Relaxed structures: Cu4Cd2SnSiS2Se6

A uniaxial stress strained Cu4Cd2SnSiS2Se6 along [001]. Positive strain is tensile. Indices refer to the conventional cell of the ordered crystal (Cm). The atoms and the rest of the lattice relaxed, so that the only stress is the imposed one.

Cu4Cd2SnSiS2Se6 (Cm), relaxed in HSE06 (VASP):
{"group": "Cm", "cell": {"a": 11.113, "b": 8.141, "c": 8.105, "beta": 90.49}, "sites": [["Cd", "2a", 0.2401, 0.5, 0.2529], ["Cd", "2a", 0.2429, 0, 0.7541], ["Cu", "4b", 0.0007, 0.2337, 0.01], ["Cu", "4b", 0.4994, 0.2389, 0.4923], ["S", "2a", 0.109, 0.5, 0.5077], ["S", "2a", 0.1203, 0, 0.0315], ["Se", "2a", 0.1019, 0.5, 0.9877], ["Se", "2a", 0.1132, 0, 0.4686], ["Se", "4b", 0.3676, 0.2232, 0.2483], ["Se", "4b", 0.3871, 0.259, 0.7497], ["Si", "2a", 0.2399, 0, 0.244], ["Sn", "2a", 0.2434, 0.5, 0.7443]]}

Cu4Cd2SnSiS2Se6 (Cm), +1% uniaxial strain along [001], relaxed in HSE06 (VASP):
{"group": "Cm", "cell": {"a": 11.029, "b": 8.14, "c": 8.184, "beta": 90.48}, "sites": [["Cd", "2a", 0.2395, 0.5, 0.2528], ["Cd", "2a", 0.2422, 0, 0.7535], ["Cu", "4b", 0.0001, 0.2338, 0.01], ["Cu", "4b", 0.4987, 0.2388, 0.4927], ["S", "2a", 0.1095, 0.5, 0.5081], ["S", "2a", 0.1206, 0, 0.0318], ["Se", "2a", 0.1023, 0.5, 0.9874], ["Se", "2a", 0.1132, 0, 0.4676], ["Se", "4b", 0.3683, 0.2233, 0.2485], ["Se", "4b", 0.3878, 0.2588, 0.7499], ["Si", "2a", 0.2398, 0, 0.2437], ["Sn", "2a", 0.2433, 0.5, 0.7442]]}

Cu4Cd2SnSiS2Se6 (Cm), +1% uniaxial strain along [001], relaxed in PBEsol (GPAW):
{"group": "Cm", "cell": {"a": 10.916, "b": 8.044, "c": 8.1, "beta": 90.45}, "sites": [["Cd", "2a", 0.2396, 0.5, 0.2514], ["Cd", "2a", 0.2411, 0, 0.7543], ["Cu", "4b", 0.0006, 0.2333, 0.0101], ["Cu", "4b", 0.4991, 0.2389, 0.4942], ["S", "2a", 0.1056, 0.5, 0.5022], ["S", "2a", 0.1168, 0, 0.028], ["Se", "2a", 0.0986, 0.5, 0.99], ["Se", "2a", 0.1096, 0, 0.4718], ["Se", "4b", 0.372, 0.227, 0.249], ["Se", "4b", 0.3914, 0.2554, 0.7506], ["Si", "2a", 0.2397, 0, 0.2437], ["Sn", "2a", 0.2429, 0.5, 0.7423]]}

Cu4Cd2SnSiS2Se6 (Cm), +1% uniaxial strain along [001], relaxed in r2SCAN (VASP):
{"group": "Cm", "cell": {"a": 10.962, "b": 8.11, "c": 8.166, "beta": 90.47}, "sites": [["Cd", "2a", 0.2402, 0.5, 0.2518], ["Cd", "2a", 0.241, 0, 0.7534], ["Cu", "4b", 0.0006, 0.2336, 0.0104], ["Cu", "4b", 0.4994, 0.2378, 0.494], ["S", "2a", 0.1067, 0.5, 0.505], ["S", "2a", 0.1177, 0, 0.0309], ["Se", "2a", 0.1, 0.5, 0.9885], ["Se", "2a", 0.1106, 0, 0.4684], ["Se", "4b", 0.3704, 0.224, 0.2489], ["Se", "4b", 0.3905, 0.2575, 0.7502], ["Si", "2a", 0.2393, 0, 0.2434], ["Sn", "2a", 0.243, 0.5, 0.743]]}

Cu4Cd2SnSiS2Se6 (Cm), +2% uniaxial strain along [001], relaxed in HSE06 (VASP):
{"group": "Cm", "cell": {"a": 10.959, "b": 8.144, "c": 8.265, "beta": 90.46}, "sites": [["Cd", "2a", 0.2389, 0.5, 0.2524], ["Cd", "2a", 0.2419, 0, 0.7528], ["Cu", "4b", 0.4981, 0.2389, 0.4933], ["Cu", "4b", 0.4995, 0.266, 0.0104], ["S", "2a", 0.1098, 0.5, 0.508], ["S", "2a", 0.1209, 0, 0.0322], ["Se", "2a", 0.1028, 0.5, 0.9867], ["Se", "2a", 0.1134, 0, 0.4667], ["Se", "4b", 0.3689, 0.2233, 0.2488], ["Se", "4b", 0.3884, 0.2588, 0.7503], ["Si", "2a", 0.2397, 0, 0.2434], ["Sn", "2a", 0.243, 0.5, 0.7436]]}

Cu4Cd2SnSiS2Se6 (Cm), +2% uniaxial strain along [001], relaxed in PBEsol (GPAW):
{"group": "Cm", "cell": {"a": 10.838, "b": 8.047, "c": 8.181, "beta": 90.46}, "sites": [["Cd", "2a", 0.2391, 0.5, 0.252], ["Cd", "2a", 0.2405, 0, 0.7546], ["Cu", "4b", 0.4986, 0.239, 0.4941], ["Cu", "4b", 0.4999, 0.2663, 0.0097], ["S", "2a", 0.1059, 0.5, 0.5026], ["S", "2a", 0.1168, 0, 0.0285], ["Se", "2a", 0.0992, 0.5, 0.9901], ["Se", "2a", 0.1099, 0, 0.4713], ["Se", "4b", 0.3727, 0.227, 0.2489], ["Se", "4b", 0.3922, 0.2553, 0.7504], ["Si", "2a", 0.2395, 0, 0.2436], ["Sn", "2a", 0.2426, 0.5, 0.7425]]}

Cu4Cd2SnSiS2Se6 (Cm), +2% uniaxial strain along [001], relaxed in r2SCAN (VASP):
{"group": "Cm", "cell": {"a": 10.885, "b": 8.113, "c": 8.247, "beta": 90.48}, "sites": [["Cd", "2a", 0.2395, 0.5, 0.2523], ["Cd", "2a", 0.2403, 0, 0.7533], ["Cu", "4b", 0.0001, 0.2339, 0.0101], ["Cu", "4b", 0.4988, 0.2381, 0.4942], ["S", "2a", 0.1069, 0.5, 0.5055], ["S", "2a", 0.1179, 0, 0.0314], ["Se", "2a", 0.1005, 0.5, 0.9885], ["Se", "2a", 0.1109, 0, 0.4677], ["Se", "4b", 0.3711, 0.2241, 0.2488], ["Se", "4b", 0.3911, 0.2574, 0.7501], ["Si", "2a", 0.2392, 0, 0.2431], ["Sn", "2a", 0.2427, 0.5, 0.7431]]}

Cu4Cd2SnSiS2Se6 (Cm), +3% uniaxial strain along [001], relaxed in HSE06 (VASP):
{"group": "Cm", "cell": {"a": 10.869, "b": 8.142, "c": 8.346, "beta": 90.48}, "sites": [["Cd", "2a", 0.2383, 0.5, 0.253], ["Cd", "2a", 0.2414, 0, 0.7528], ["Cu", "4b", 0.4975, 0.239, 0.4931], ["Cu", "4b", 0.4988, 0.2659, 0.0101], ["S", "2a", 0.1101, 0.5, 0.5088], ["S", "2a", 0.121, 0, 0.0329], ["Se", "2a", 0.1032, 0.5, 0.9868], ["Se", "2a", 0.1135, 0, 0.4661], ["Se", "4b", 0.3697, 0.2234, 0.2487], ["Se", "4b", 0.3892, 0.2588, 0.75], ["Si", "2a", 0.2396, 0, 0.2433], ["Sn", "2a", 0.2427, 0.5, 0.744]]}

Cu4Cd2SnSiS2Se6 (Cm), +3% uniaxial strain along [001], relaxed in PBEsol (GPAW):
{"group": "Cm", "cell": {"a": 10.759, "b": 8.05, "c": 8.261, "beta": 90.47}, "sites": [["Cd", "2a", 0.2385, 0.5, 0.2524], ["Cd", "2a", 0.2399, 0, 0.7546], ["Cu", "4b", 0.498, 0.2391, 0.4942], ["Cu", "4b", 0.4993, 0.266, 0.0094], ["S", "2a", 0.1061, 0.5, 0.503], ["S", "2a", 0.1169, 0, 0.029], ["Se", "2a", 0.0997, 0.5, 0.9902], ["Se", "2a", 0.1101, 0, 0.4708], ["Se", "4b", 0.3734, 0.227, 0.2489], ["Se", "4b", 0.3929, 0.2553, 0.7503], ["Si", "2a", 0.2393, 0, 0.2434], ["Sn", "2a", 0.2423, 0.5, 0.7425]]}

Cu4Cd2SnSiS2Se6 (Cm), +3% uniaxial strain along [001], relaxed in r2SCAN (VASP):
{"group": "Cm", "cell": {"a": 10.807, "b": 8.116, "c": 8.328, "beta": 90.48}, "sites": [["Cd", "2a", 0.2388, 0.5, 0.2532], ["Cd", "2a", 0.2397, 0, 0.7538], ["Cu", "4b", 0.4982, 0.2383, 0.4937], ["Cu", "4b", 0.4997, 0.2657, 0.0096], ["S", "2a", 0.107, 0.5, 0.5062], ["S", "2a", 0.1179, 0, 0.0322], ["Se", "2a", 0.1012, 0.5, 0.9887], ["Se", "2a", 0.1112, 0, 0.4674], ["Se", "4b", 0.3717, 0.2242, 0.2486], ["Se", "4b", 0.3918, 0.2573, 0.7499], ["Si", "2a", 0.239, 0, 0.2432], ["Sn", "2a", 0.2424, 0.5, 0.7433]]}

Cu4Cd2SnSiS2Se6 (Cm), +3% uniaxial strain along [001], other dimensions held, relaxed in HSE06 (VASP):
{"group": "Cm", "cell": {"a": 11.107, "b": 8.14, "c": 8.346, "beta": 90.49}, "sites": [["Cd", "2a", 0.2378, 0.5, 0.2534], ["Cd", "2a", 0.2427, 0, 0.7527], ["Cu", "4b", 0.4974, 0.2385, 0.4929], ["Cu", "4b", 0.4991, 0.2657, 0.0099], ["S", "2a", 0.1104, 0.5, 0.5094], ["S", "2a", 0.1221, 0, 0.0333], ["Se", "2a", 0.1039, 0.5, 0.9866], ["Se", "2a", 0.1149, 0, 0.4661], ["Se", "4b", 0.3686, 0.2235, 0.2485], ["Se", "4b", 0.3881, 0.2595, 0.7499], ["Si", "2a", 0.2397, 0, 0.2434], ["Sn", "2a", 0.2424, 0.5, 0.7441]]}

Cu4Cd2SnSiS2Se6 (Cm), +3% uniaxial strain along [001], other dimensions held, relaxed in PBEsol (GPAW):
{"group": "Cm", "cell": {"a": 10.993, "b": 8.043, "c": 8.261, "beta": 90.44}, "sites": [["Cd", "2a", 0.2378, 0.5, 0.2527], ["Cd", "2a", 0.2413, 0, 0.7541], ["Cu", "4b", 0.4978, 0.2386, 0.494], ["Cu", "4b", 0.4995, 0.2661, 0.0094], ["S", "2a", 0.1062, 0.5, 0.5035], ["S", "2a", 0.1178, 0, 0.0291], ["Se", "2a", 0.1002, 0.5, 0.9903], ["Se", "2a", 0.111, 0, 0.4707], ["Se", "4b", 0.3726, 0.2272, 0.2488], ["Se", "4b", 0.3922, 0.2559, 0.7503], ["Si", "2a", 0.2394, 0, 0.2434], ["Sn", "2a", 0.2421, 0.5, 0.7427]]}

Cu4Cd2SnSiS2Se6 (Cm), +3% uniaxial strain along [001], other dimensions held, relaxed in r2SCAN (VASP):
{"group": "Cm", "cell": {"a": 11.038, "b": 8.109, "c": 8.328, "beta": 90.47}, "sites": [["Cd", "2a", 0.2381, 0.5, 0.2532], ["Cd", "2a", 0.2411, 0, 0.7534], ["Cu", "4b", 0.4982, 0.2375, 0.4936], ["Cu", "4b", 0.4998, 0.2657, 0.0096], ["S", "2a", 0.1073, 0.5, 0.5066], ["S", "2a", 0.1189, 0, 0.0324], ["Se", "2a", 0.1016, 0.5, 0.9886], ["Se", "2a", 0.1122, 0, 0.4673], ["Se", "4b", 0.3708, 0.2243, 0.2485], ["Se", "4b", 0.391, 0.258, 0.7498], ["Si", "2a", 0.2391, 0, 0.2432], ["Sn", "2a", 0.2422, 0.5, 0.7434]]}
